Relaxed structures: PtAu2

Films of PtAu2 with (11-20) faces were cut to different thicknesses. Each has the bulk's composition, and bare surfaces. Indices refer to the conventional cell of the ordered crystal (P-3m1). On the cubic axes of the simpler crystal in which Pt and Au aren't told apart, (11-20) is of the type {110}. The in-plane lattice was held at the bulk's, and all atoms relaxed.

PtAu2 (P-3m1), relaxed in r2SCAN (VASP):
{"group": "P-3m1", "cell": {"a": 2.851, "c": 7.121}, "sites": [["Au", "2d", "1/3", "2/3", 0.3302], ["Pt", "1a", 0, 0, 0]]}

The (11-20) surface of PtAu2 (P-3m1), 4.3 Å film, relaxed in r2SCAN (VASP):
9
Lattice="7.1208 0 0 0 4.9383 0 0 0 15.8409" pbc="T T F"
Au 4.798 0.851 6.498
Au 2.323 4.087 6.498
Pt 0 2.469 6.665
Pt 0 0 7.92
Au 2.406 1.586 7.92
Au 4.715 3.353 7.92
Pt 0 2.469 9.176
Au 4.798 0.851 9.343
Au 2.323 4.087 9.343

The (11-20) surface of PtAu2 (P-3m1), 4.3 Å film, relaxed in PBEsol (VASP):
9
Lattice="7.0371 0 0 0 4.8979 0 0 0 15.8409" pbc="T T F"
Au 4.736 0.842 6.514
Au 2.301 4.055 6.514
Pt 0 2.449 6.658
Pt 0 0 7.92
Au 2.369 1.579 7.92
Au 4.668 3.319 7.92
Pt 0 2.449 9.183
Au 4.736 0.842 9.327
Au 2.301 4.055 9.327

The (11-20) surface of PtAu2 (P-3m1), 5.7 Å film, relaxed in r2SCAN (VASP):
12
Lattice="7.1208 0 0 0 4.9383 0 0 0 17.2613" pbc="T T F"
Au 4.846 0.857 6.548
Au 2.275 4.082 6.548
Pt 0 2.469 6.683
Au 2.409 1.592 7.758
Au 4.712 3.346 7.758
Pt 0 0 7.91
Pt 0 2.469 9.352
Au 4.712 0.877 9.503
Au 2.409 4.062 9.503
Pt 0 0 10.579
Au 2.275 1.612 10.713
Au 4.846 3.326 10.713

The (11-20) surface of PtAu2 (P-3m1), 5.7 Å film, relaxed in PBEsol (VASP):
12
Lattice="7.0371 0 0 0 4.8979 0 0 0 17.2613" pbc="T T F"
Au 4.77 0.84 6.568
Au 2.268 4.057 6.568
Pt 0 2.449 6.691
Au 2.37 1.59 7.792
Au 4.667 3.308 7.792
Pt 0 0 7.908
Pt 0 2.449 9.353
Au 4.667 0.859 9.469
Au 2.37 4.039 9.469
Pt 0 0 10.57
Au 2.268 1.609 10.693
Au 4.77 3.289 10.693

The (11-20) surface of PtAu2 (P-3m1), 7.1 Å film, relaxed in r2SCAN (VASP):
15
Lattice="7.1208 0 0 0 4.9383 0 0 0 18.6817" pbc="T T F"
Au 4.86 0.842 6.475
Au 2.261 4.096 6.475
Pt 0 2.469 6.752
Au 2.421 1.59 7.776
Au 4.7 3.348 7.776
Pt 0 0 7.934
Au 4.749 0.869 9.341
Pt 0 2.469 9.341
Au 2.372 4.069 9.341
Pt 0 0 10.748
Au 2.421 1.59 10.905
Au 4.7 3.348 10.905
Pt 0 2.469 11.93
Au 4.86 0.842 12.206
Au 2.261 4.096 12.206

The (11-20) surface of PtAu2 (P-3m1), 7.1 Å film, relaxed in PBEsol (VASP):
15
Lattice="7.0371 0 0 0 4.8979 0 0 0 18.6817" pbc="T T F"
Au 4.781 0.829 6.511
Au 2.256 4.069 6.511
Pt 0 2.449 6.755
Au 2.382 1.585 7.814
Au 4.655 3.313 7.814
Pt 0 0 7.942
Au 4.695 0.857 9.341
Pt 0 2.449 9.341
Au 2.342 4.041 9.341
Pt 0 0 10.74
Au 2.382 1.585 10.868
Au 4.655 3.313 10.868
Pt 0 2.449 11.927
Au 4.781 0.829 12.171
Au 2.256 4.069 12.171
